Computed properties of HfZr5VSb2 (Amm2)

HfZr5VSb2 was built from Zr6CrSb2 (P-62m) by replacing Cr by V, then replacing 16.7% of the Zr by Hf in an ordered pattern.

How was it computed?
PBEsol: plane-wave DFT, gave the structure
MACE-MPA-0: machine-learned potential, relaxed for itself
r2SCAN: meta-GGA DFT, relaxed for itself

Computing times, on virtual CPUs of a shared AMD EPYC server
Method | k-points | One run
PBEsol | 5×5×9 | 71 s on 1 CPU
r2SCAN | 5×5×9 | 69 s on 1 CPU
MACE-MPA-0 | n/a | under 1 s on 1 CPU
PBEsol+DMFT (w2dynamics) | 10×6×6 | not given
One run is the wall time to compute the 9-atom cell from scratch, at fixed geometry with those k-points, plus any analysis of its bands, orbitals and charges, which differs between methods. DMFT's k-points and times are for primitive cells, which can have fewer atoms, and one run covers its bands and all the iterations of its loop.

The density of states is a broadened average over interpolated bands, and can be 20% or more from the value at the Fermi level itself.

Where are the atoms?
The crystal is orthorhombic (Amm2). Its primitive cell in fractional coordinates:
a, b, c = 7.722, 7.679, 3.67 Å; α, β, γ = 90°, 90°, 119.82°
V 0 0.996 0
Hf 0 0.6044 0
Zr 0.5989 0.9993 0
Zr 0.4011 0.4004 0
Zr 0 0.2439 0.5
Zr 0.2453 0.0007 0.5
Zr 0.7547 0.7554 0.5
Sb 0.668 0.3339 0.5
Sb 0.332 0.666 0.5

What is known of its stability?
At 0 K, PBEsol finds no imaginary vibration at the zone centre. Its PBEsol energy of mixing from Zr6VSb2 and Hf6VSb2 in the P-62m structure is +10 meV/atom.

What does the calculation predict?
Property | PBEsol | MACE-MPA-0 | r2SCAN
Formation energy (eV/atom) | −0.449 | −0.424 | −0.467
Volume per atom (Å³) | 20.98 | 21.63 | 21.73
Bulk modulus (GPa) | 117 | 104 | 111
Density of states within 0.4 eV of E_F (states/eV per atom) | 0.85 | n/a | 0.79
Shear modulus (GPa) | 51 | 49 | 43
Debye temperature from elasticity (K) | 301 | 297 | 279

It has no band gap in PBEsol, and the states at the Fermi level are mainly Zr d. Dynamical mean-field theory (PBEsol+DMFT in w2dynamics; U = 4.9 eV and J = 0.64 eV on V d; a static U of 2 eV on Sb p) describes the paramagnet at 600 K. Such results depend on U and J, and some true Mott insulators stay metals. The paramagnet is a Fermi liquid. It has a mass enhancement of 1.1 and no large unscreened d moment.